Relaxed structures: Cd3Zn3S4Se2

In Cd3Zn3S4Se2, one Zn atom in 9 (next to 4 S) was replaced by Al, Cu or Ag. All runs used one cell of 36 atoms, in which the atoms and the lattice relaxed.

Al substituting for Zn (next to 4 S) in Cd3Zn3S4Se2 (P3m1), 1 in 9, spin-polarized, relaxed in PBE (VASP):
{"group": "P31m", "cell": {"a": 7.095, "c": 20.26}, "sites": [["Al", "1a", 0, 0, 0.8326], ["Cd", "1a", 0, 0, 0.1709], ["Cd", "2b", "1/3", "2/3", 0.1697], ["Cd", "3c", 0, 0.3362, 0.997], ["Cd", "3c", 0, 0.671, 0.67], ["S", "1a", 0, 0, 0.9454], ["S", "2b", "1/3", "2/3", 0.9488], ["S", "3c", 0, 0.332, 0.1221], ["S", "3c", 0, 0.6669, 0.4595], ["S", "3c", 0, 0.6814, 0.799], ["Se", "1a", 0, 0, 0.3023], ["Se", "2b", "1/3", "2/3", 0.3017], ["Se", "3c", 0, 0.3368, 0.6154], ["Zn", "2b", "1/3", "2/3", 0.8335], ["Zn", "3c", 0, 0.3337, 0.4913], ["Zn", "3c", 0, 0.6662, 0.3428]]}

Cu substituting for Zn (next to 4 S) in Cd3Zn3S4Se2 (P3m1), 1 in 9, spin-polarized, relaxed in PBE (VASP):
{"group": "P31m", "cell": {"a": 7.045, "c": 20.166}, "sites": [["Cd", "1a", 0, 0, 0.1692], ["Cd", "2b", "1/3", "2/3", 0.1679], ["Cd", "3c", 0, 0.3333, 0.6755], ["Cd", "3c", 0, 0.6708, 0.9936], ["Cu", "1a", 0, 0, 0.8297], ["S", "1a", 0, 0, 0.9442], ["S", "2b", "1/3", "2/3", 0.9486], ["S", "3c", 0, 0.3313, 0.8002], ["S", "3c", 0, 0.3334, 0.4596], ["S", "3c", 0, 0.6677, 0.121], ["Se", "1a", 0, 0, 0.3017], ["Se", "2b", "1/3", "2/3", 0.3009], ["Se", "3c", 0, 0.6669, 0.6165], ["Zn", "2b", "1/3", "2/3", 0.8317], ["Zn", "3c", 0, 0.3338, 0.3425], ["Zn", "3c", 0, 0.6666, 0.4934]]}

Ag substituting for Zn (next to 4 S) in Cd3Zn3S4Se2 (P3m1), 1 in 9, spin-polarized, relaxed in PBE (VASP):
{"group": "P31m", "cell": {"a": 7.085, "c": 20.211}, "sites": [["Ag", "1a", 0, 0, 0.8272], ["Cd", "1a", 0, 0, 0.1683], ["Cd", "2b", "1/3", "2/3", 0.1692], ["Cd", "3c", 0, 0.3336, 0.9954], ["Cd", "3c", 0, 0.6628, 0.6736], ["S", "1a", 0, 0, 0.9528], ["S", "2b", "1/3", "2/3", 0.9491], ["S", "3c", 0, 0.3342, 0.1229], ["S", "3c", 0, 0.6458, 0.7975], ["S", "3c", 0, 0.6664, 0.4592], ["Se", "1a", 0, 0, 0.3014], ["Se", "2b", "1/3", "2/3", 0.3019], ["Se", "3c", 0, 0.3297, 0.6154], ["Zn", "2b", "1/3", "2/3", 0.8319], ["Zn", "3c", 0, 0.3329, 0.4925], ["Zn", "3c", 0, 0.667, 0.3423]]}
